Relaxed structures: TaAs

Films of TaAs with (100) faces were cut to different thicknesses. Each has the bulk's composition, and bare surfaces. The in-plane lattice was held at the bulk's, and all atoms relaxed.

The (100) surface of TaAs (I41md), 3.4 Å film, relaxed in PBEsol (Quantum ESPRESSO):
8
Lattice="11.5984 0 0 0 3.4323 0 0 0 14.7166" pbc="T T F"
As 7.479 0 4.892
Ta 8.568 1.716 6.522
Ta 6.399 0 7.118
As 10.433 0 7.056
Ta 0.6 1.716 7.599
As 4.634 1.716 7.66
Ta 2.769 0 8.195
As 1.679 1.716 9.825

The (100) surface of TaAs (I41md), 5.1 Å film, relaxed in PBEsol (Quantum ESPRESSO):
12
Lattice="11.5984 0 0 0 3.4323 0 0 0 16.4333" pbc="T T F"
As 4.728 1.716 6.329
Ta 2.712 0 6.458
As 7.591 0 6.531
Ta 0.407 1.716 6.548
Ta 5.641 0 8.217
As 10.754 0 8.217
As 2.191 1.716 8.217
Ta 8.58 1.716 8.217
As 7.591 0 9.902
Ta 0.407 1.716 9.885
Ta 2.712 0 9.976
As 4.728 1.716 10.104

The (100) surface of TaAs (I41md), 6.9 Å film, relaxed in PBEsol (Quantum ESPRESSO):
16
Lattice="11.5984 0 0 0 3.4323 0 0 0 18.1499" pbc="T T F"
As 7.575 0 6.276
As 4.639 1.716 6.356
Ta 0.436 1.716 6.682
Ta 2.726 0 6.766
Ta 8.719 1.716 7.918
Ta 5.713 0 8.054
As 10.745 0 8.156
As 2.009 1.716 8.568
As 7.808 0 9.582
As 4.945 1.716 9.994
Ta 11.512 1.716 10.095
Ta 2.92 0 10.232
Ta 8.525 1.716 11.384
Ta 6.235 0 11.467
As 10.438 0 11.794
As 1.776 1.716 11.874

The (100) surface of TaAs (I41md), 8.6 Å film, relaxed in PBEsol (Quantum ESPRESSO):
20
Lattice="11.5984 0 0 0 3.4323 0 0 0 19.8666" pbc="T T F"
As 7.728 0 6.423
As 4.654 1.716 6.405
Ta 0.388 1.716 6.529
Ta 2.692 0 6.574
Ta 5.798 0 8.085
As 10.655 0 8.085
Ta 8.623 1.716 8.209
As 1.975 1.716 8.368
Ta 3.031 0 9.933
As 7.679 0 9.933
As 4.961 1.716 9.933
Ta 11.506 1.716 9.933
As 1.975 1.716 11.498
Ta 8.623 1.716 11.657
Ta 5.798 0 11.782
As 10.655 0 11.782
Ta 2.692 0 13.292
Ta 0.388 1.716 13.338
As 7.728 0 13.444
As 4.654 1.716 13.461
